Crystal record: Zn2GeSe3 (P3m1)

Zn2GeSe3 was modelled from Zn2GeS3 (P3m1) by replacing S by Se.

Structure relaxed by rev-vdW-DF2 in the program VASP. Also run on that structure: the hybrid HSE06@PBE (GPAW), LDA+SOC (GPAW) and rSCAN (GPAW).

Computing times, on virtual CPUs of a shared server
Method | k-points | One run
rev-vdW-DF2 (VASP) | 7×7×2 | not given
LDA+SOC (GPAW) | 7×7×2 | 1.7 min on 2 CPUs
rSCAN (GPAW) | 7×7×2 | 3.2 min on 2 CPUs
HSE06@PBE (GPAW) | 4×4×1 | 39 s on 2 CPUs
One run is the wall time to compute the 6-atom cell from scratch, at fixed geometry with those k-points, plus any analysis of its bands, orbitals and charges, which differs between methods.

A machine-learned potential finds that this structure, once disturbed, distorts and gains at least 84 meV per atom. The HSE06@PBE k-mesh misses a band edge, which was reached by a step of 0.43 eV along the rev-vdW-DF2 bands.

Property | Method and value
Band gap (eV) | rev-vdW-DF2 gives 0.83, HSE06@PBE gives 1.50, LDA+SOC gives 0.70, rSCAN gives 1.05
Formation energy (eV/atom) | rev-vdW-DF2 gives −0.420
Volume per atom (Å³) | rev-vdW-DF2 gives 25.70
Harmonic-mean electron mass (m_e) | LDA+SOC gives 0.526
Harmonic-mean hole mass (m_e) | LDA+SOC gives 0.46

In rev-vdW-DF2 the gap is indirect; the valence edge is mainly Se p.

At 0 K, local-orbital LDA in the program CP2K finds a vibration that is very soft or unstable.

Trigonal, P3m1 (No. 156), with a = 4.027 Å, c = 10.982 Å
Se 1a (0, 0, 0.2793), 1c (2/3, 1/3, 0.5827), 1b (1/3, 2/3, 0.8826)
Zn 1c (2/3, 1/3, 0.3519), 1b (1/3, 2/3, 0.6508)
Ge 1a (0, 0, 0.0028)

Zn has 4 Se at 2.44 to 2.55 Å; Ge has 4 Se at 2.67 to 3.04 Å.